Relaxed structures: La2InGa3Al4

In La2InGa3Al4, every Ga atom was replaced by Zn, Ge or Sn. Each began in the structure of La2InGa3Al4, and the atoms and the lattice relaxed within its symmetry.

La2InGa3Al4 (Amm2), relaxed in LDA (GPAW):
{"group": "Amm2", "cell": {"a": 6.044, "b": 6.04, "c": 11.145}, "sites": [["Al", "8f", 0.2624, 0.2387, 0.2529], ["Ga", "2a", 0, 0, 0.3834], ["Ga", "2b", 0.5, 0, 0.1079], ["Ga", "2b", 0.5, 0, 0.8864], ["In", "2a", 0, 0, 0.6173], ["La", "2a", 0, 0, 0.9952], ["La", "2b", 0.5, 0, 0.4984]]}

La2InGa3Al4 (Amm2), relaxed in rMS-RPBEl (VASP):
{"group": "Amm2", "cell": {"a": 6.17, "b": 6.155, "c": 11.302}, "sites": [["Al", "8f", 0.2645, 0.2379, 0.2533], ["Ga", "2a", 0, 0, 0.3808], ["Ga", "2b", 0.5, 0, 0.1071], ["Ga", "2b", 0.5, 0, 0.8862], ["In", "2a", 0, 0, 0.6177], ["La", "2a", 0, 0, 0.9956], ["La", "2b", 0.5, 0, 0.4995]]}

La2Zn3InAl4 (Amm2), relaxed in r2SCAN (our DFT code):
{"group": "Amm2", "cell": {"a": 6.147, "b": 6.15, "c": 10.989}, "sites": [["Al", "8f", 0.2665, 0.2373, 0.7455], ["In", "2a", 0, 0, 0.3844], ["La", "2a", 0, 0, 0.0068], ["La", "2b", 0.5, 0, 0.4991], ["Zn", "2a", 0, 0, 0.623], ["Zn", "2b", 0.5, 0, 0.1135], ["Zn", "2b", 0.5, 0, 0.8913]]}

La2Zn3InAl4 (Amm2), relaxed in HSE06 (our DFT code):
{"group": "Amm2", "cell": {"a": 6.151, "b": 6.151, "c": 11.088}, "sites": [["Al", "8f", 0.2655, 0.2382, 0.7458], ["In", "2a", 0, 0, 0.3845], ["La", "2a", 0, 0, 0.0068], ["La", "2b", 0.5, 0, 0.4999], ["Zn", "2a", 0, 0, 0.6212], ["Zn", "2b", 0.5, 0, 0.1126], ["Zn", "2b", 0.5, 0, 0.8917]]}

La2Zn3InAl4 (Amm2), relaxed in LDA (CP2K):
{"group": "Amm2", "cell": {"a": 6.06, "b": 6.06, "c": 10.743}, "sites": [["Al", "8f", 0.2666, 0.2375, 0.7454], ["In", "2a", 0, 0, 0.3847], ["La", "2a", 0, 0, 0.0058], ["La", "2b", 0.5, 0, 0.4981], ["Zn", "2a", 0, 0, 0.6244], ["Zn", "2b", 0.5, 0, 0.1141], ["Zn", "2b", 0.5, 0, 0.8914]]}

La2InGe3Al4 (Amm2), relaxed in r2SCAN (our DFT code):
{"group": "Amm2", "cell": {"a": 6.035, "b": 6.036, "c": 11.801}, "sites": [["Al", "8f", 0.2557, 0.2486, 0.7473], ["Ge", "2a", 0, 0, 0.6246], ["Ge", "2b", 0.5, 0, 0.1168], ["Ge", "2b", 0.5, 0, 0.8764], ["In", "2a", 0, 0, 0.3851], ["La", "2a", 0, 0, 0.0038], ["La", "2b", 0.5, 0, 0.504]]}

La2InGe3Al4 (Amm2), relaxed in HSE06 (our DFT code):
{"group": "Amm2", "cell": {"a": 6.078, "b": 6.067, "c": 11.636}, "sites": [["Al", "8f", 0.2584, 0.2463, 0.2524], ["Ge", "2a", 0, 0, 0.3764], ["Ge", "2b", 0.5, 0, 0.1188], ["Ge", "2b", 0.5, 0, 0.8845], ["In", "2a", 0, 0, 0.6165], ["La", "2a", 0, 0, 0.9972], ["La", "2b", 0.5, 0, 0.4972]]}

La2InGe3Al4 (Amm2), relaxed in LDA (CP2K):
{"group": "Amm2", "cell": {"a": 5.961, "b": 5.984, "c": 11.482}, "sites": [["Al", "8f", 0.2603, 0.2444, 0.7475], ["Ge", "2a", 0, 0, 0.6215], ["Ge", "2b", 0.5, 0, 0.1142], ["Ge", "2b", 0.5, 0, 0.8852], ["In", "2a", 0, 0, 0.3832], ["La", "2a", 0, 0, 0.0023], ["La", "2b", 0.5, 0, 0.5037]]}

La2InSn3Al4 (Amm2), unstable to distortion according to a learned potential, relaxed in LDA (GPAW):
{"group": "Amm2", "cell": {"a": 6.171, "b": 6.163, "c": 12.343}, "sites": [["Al", "8f", 0.2432, 0.2466, 0.7489], ["In", "2a", 0, 0, 0.6152], ["La", "2a", 0, 0, 0.0036], ["La", "2b", 0.5, 0, 0.496], ["Sn", "2a", 0, 0, 0.3868], ["Sn", "2b", 0.5, 0, 0.1196], ["Sn", "2b", 0.5, 0, 0.8834]]}

La2InSn3Al4 (Amm2), unstable to distortion according to a learned potential, relaxed in r2SCAN (our DFT code) (doubtful: it relaxed to a cell whose proportions differ from the given one's by over 8%):
{"group": "Amm2", "cell": {"a": 6.487, "b": 6.585, "c": 11.672}, "sites": [["Al", "8f", 0.2434, 0.2116, 0.2505], ["In", "2a", 0, 0, 0.4022], ["La", "2a", 0, 0, 0.9971], ["La", "2b", 0.5, 0, 0.51], ["Sn", "2a", 0, 0, 0.6443], ["Sn", "2b", 0.5, 0, 0.0986], ["Sn", "2b", 0.5, 0, 0.8459]]}

La2InSn3Al4 (Amm2), unstable to distortion according to a learned potential, relaxed in rMS-RPBEl (VASP):
{"group": "Amm2", "cell": {"a": 6.31, "b": 6.306, "c": 12.516}, "sites": [["Al", "8f", 0.2439, 0.2422, 0.7491], ["In", "2a", 0, 0, 0.6133], ["La", "2a", 0, 0, 0.0035], ["La", "2b", 0.5, 0, 0.4949], ["Sn", "2a", 0, 0, 0.3839], ["Sn", "2b", 0.5, 0, 0.1222], ["Sn", "2b", 0.5, 0, 0.8857]]}

La2InSn3Al4 (Amm2), unstable to distortion according to a learned potential, relaxed in HSE06 (our DFT code):
{"group": "Amm2", "cell": {"a": 6.302, "b": 6.314, "c": 12.471}, "sites": [["Al", "8f", 0.2431, 0.2435, 0.2509], ["In", "2a", 0, 0, 0.3856], ["La", "2a", 0, 0, 0.9941], ["La", "2b", 0.5, 0, 0.5077], ["Sn", "2a", 0, 0, 0.6165], ["Sn", "2b", 0.5, 0, 0.1163], ["Sn", "2b", 0.5, 0, 0.8762]]}

La2InSn3Al4 (Amm2), held on the lattice of La2InGa3Al4, relaxed in PBEsol (our DFT code):
{"group": "Amm2", "cell": {"a": 6.103, "b": 6.093, "c": 11.187}, "sites": [["Al", "8f", 0.2429, 0.2197, 0.7507], ["In", "2a", 0, 0, 0.3599], ["La", "2a", 0, 0, 0.0011], ["La", "2b", 0.5, 0, 0.5], ["Sn", "2a", 0, 0, 0.595], ["Sn", "2b", 0.5, 0, 0.1419], ["Sn", "2b", 0.5, 0, 0.8995]]}

La2InSn3Al4 (Amm2), held on the lattice of La2InGa3Al4, relaxed in r2SCAN (our DFT code):
{"group": "Amm2", "cell": {"a": 6.189, "b": 6.161, "c": 11.175}, "sites": [["Al", "8f", 0.2419, 0.2163, 0.2495], ["In", "2a", 0, 0, 0.644], ["La", "2a", 0, 0, 0.9983], ["La", "2b", 0.5, 0, 0.5001], ["Sn", "2a", 0, 0, 0.4064], ["Sn", "2b", 0.5, 0, 0.1], ["Sn", "2b", 0.5, 0, 0.8533]]}

La2InSn3Al4 (Amm2), held on the lattice of La2InGa3Al4, relaxed in HSE06 (our DFT code):
{"group": "Amm2", "cell": {"a": 6.181, "b": 6.161, "c": 11.228}, "sites": [["Al", "8f", 0.2424, 0.2186, 0.2495], ["In", "2a", 0, 0, 0.6416], ["La", "2a", 0, 0, 0.9986], ["La", "2b", 0.5, 0, 0.5002], ["Sn", "2a", 0, 0, 0.4047], ["Sn", "2b", 0.5, 0, 0.1012], ["Sn", "2b", 0.5, 0, 0.8557]]}

La2InSn3Al4 (Amm2), held on the lattice of La2InGa3Al4, relaxed in LDA (CP2K):
{"group": "Amm2", "cell": {"a": 6.053, "b": 6.039, "c": 11.09}, "sites": [["Al", "8f", 0.2442, 0.2231, 0.2495], ["In", "2a", 0, 0, 0.6372], ["La", "2a", 0, 0, 0.9988], ["La", "2b", 0.5, 0, 0.5008], ["Sn", "2a", 0, 0, 0.4007], ["Sn", "2b", 0.5, 0, 0.1036], ["Sn", "2b", 0.5, 0, 0.861]]}
